Relaxed structures: HfSn3SSe7

One point defect at a time was put into HfSn3SSe7: Se vacancy (site 2 of 7); Se vacancy (site 4 of 7). The perfect cell has 36 atoms. Its lattice was held, and the atoms relaxed.

HfSn3SSe7 (P3m1), relaxed in rev-vdW-DF2 (VASP):
{"group": "P3m1", "cell": {"a": 3.81, "c": 24.466}, "sites": [["Hf", "1a", 0, 0, 0.9992], ["S", "1c", "2/3", "1/3", 0.5641], ["Se", "1b", "1/3", "2/3", 0.1854], ["Se", "1b", "1/3", "2/3", 0.4389], ["Se", "1b", "1/3", "2/3", 0.6807], ["Se", "1b", "1/3", "2/3", 0.9359], ["Se", "1c", "2/3", "1/3", 0.0626], ["Se", "1c", "2/3", "1/3", 0.3176], ["Se", "1c", "2/3", "1/3", 0.8128], ["Sn", "1a", 0, 0, 0.2514], ["Sn", "1a", 0, 0, 0.5047], ["Sn", "1a", 0, 0, 0.7466]]}

A neutral Se vacancy (site 2 of 7) in HfSn3SSe7 (P3m1), 36-atom cell, spin-polarized, relaxed in r2SCAN+D3(BJ) (VASP):
{"group": "P31m", "cell": {"a": 6.554, "c": 24.752}, "sites": [["Hf", "3c", 0, 0.389, 0.0032], ["S", "3c", 0, 0.6666, 0.5622], ["Se", "1a", 0, 0, 0.1862], ["Se", "1a", 0, 0, 0.4404], ["Se", "1a", 0, 0, 0.6838], ["Se", "2b", "1/3", "2/3", 0.1856], ["Se", "2b", "1/3", "2/3", 0.4404], ["Se", "2b", "1/3", "2/3", 0.6842], ["Se", "2b", "1/3", "2/3", 0.9347], ["Se", "3c", 0, 0.6666, 0.3143], ["Se", "3c", 0, 0.6682, 0.8125], ["Se", "3c", 0, 0.702, 0.06], ["Sn", "3c", 0, 0.3328, 0.7479], ["Sn", "3c", 0, 0.3333, 0.5043], ["Sn", "3c", 0, 0.3338, 0.2503]]}

A neutral Se vacancy (site 2 of 7) in HfSn3SSe7 (P3m1), 36-atom cell, spin-polarized, relaxed in rev-vdW-DF2 (VASP) (doubtful):
{"group": "P31m", "cell": {"a": 6.599, "c": 24.466}, "sites": [["Hf", "3c", 0, 0.6121, 0.9976], ["S", "3c", 0, 0.3334, 0.4356], ["Se", "1a", 0, 0, 0.3186], ["Se", "1a", 0, 0, 0.5612], ["Se", "1a", 0, 0, 0.8154], ["Se", "2b", "1/3", "2/3", 0.0666], ["Se", "2b", "1/3", "2/3", 0.3182], ["Se", "2b", "1/3", "2/3", 0.5612], ["Se", "2b", "1/3", "2/3", 0.816], ["Se", "3c", 0, 0.2986, 0.9391], ["Se", "3c", 0, 0.3314, 0.1859], ["Se", "3c", 0, 0.3333, 0.6834], ["Sn", "3c", 0, 0.666, 0.7494], ["Sn", "3c", 0, 0.6666, 0.4953], ["Sn", "3c", 0, 0.6671, 0.2526]]}

A neutral Se vacancy (site 4 of 7) in HfSn3SSe7 (P3m1), 36-atom cell, relaxed in r2SCAN+D3(BJ) (VASP):
35
Lattice="5.6762 -3.2772 0 5.6762 3.2772 0 0 0 24.7524" pbc="T T T"
Hf 3.769 -0.14 0.044
Hf 7.557 -0.14 0.044
Hf 5.663 3.139 0.038
Se 5.663 -1.23 1.579
Se 3.772 2.047 1.578
Se 7.554 2.047 1.578
Se 3.77 -2.173 4.682
Se 7.556 -2.173 4.682
Se 5.663 1.103 4.682
Sn 5.663 -3.258 6.268
Sn 3.771 0.019 6.27
Sn 7.555 0.019 6.27
Se 1.878 -1.064 7.856
Se 5.663 -1.066 7.855
Se 9.448 -1.064 7.856
S 3.765 -1.981 10.867
S 7.56 -1.981 10.867
S 5.663 1.271 10.856
Sn 5.663 -3.076 12.274
Sn 3.775 0.203 12.301
Sn 7.55 0.203 12.301
Se 1.857 -0.882 13.867
Se 5.663 -0.889 13.889
Se 9.469 -0.882 13.867
Se 2.217 1.274 16.924
Se 9.109 1.274 16.924
Sn 5.663 3.062 18.031
Sn 3.552 -0.126 18.771
Sn 7.774 -0.126 18.771
Se 5.663 -1.33 19.841
Se 3.895 2.038 20.233
Se 7.431 2.038 20.233
Se 5.663 0.948 23.258
Se 1.877 0.954 23.255
Se 9.448 0.954 23.255

A neutral Se vacancy (site 4 of 7) in HfSn3SSe7 (P3m1), 36-atom cell, relaxed in rev-vdW-DF2 (VASP):
35
Lattice="5.7152 -3.2997 0 5.7152 3.2997 0 0 0 24.4664" pbc="T T T"
Hf 3.794 -0.151 0.042
Hf 7.61 -0.151 0.042
Hf 5.702 3.152 0.033
Se 5.702 -1.249 1.588
Se 3.799 2.051 1.588
Se 7.604 2.051 1.588
Se 3.795 -2.186 4.6
Se 7.609 -2.186 4.6
Se 5.702 1.111 4.601
Sn 5.702 -3.275 6.215
Sn 3.796 0.024 6.219
Sn 7.607 0.024 6.219
Se 1.89 -1.063 7.833
Se 5.702 -1.067 7.832
Se 9.513 -1.063 7.833
S 3.786 -1.992 10.688
S 7.617 -1.992 10.688
S 5.702 1.27 10.673
Sn 5.702 -3.095 12.111
Sn 3.803 0.207 12.152
Sn 7.6 0.207 12.152
Se 1.857 -0.881 13.743
Se 9.547 -0.881 13.743
Se 5.702 -0.893 13.77
Se 2.236 1.29 16.669
Se 9.168 1.29 16.669
Sn 5.702 3.078 17.782
Sn 3.592 -0.124 18.551
Sn 7.812 -0.124 18.551
Se 5.702 -1.372 19.656
Se 3.942 2.075 20.023
Se 7.462 2.075 20.023
Se 5.702 0.942 22.958
Se 1.891 0.951 22.953
Se 9.512 0.951 22.953
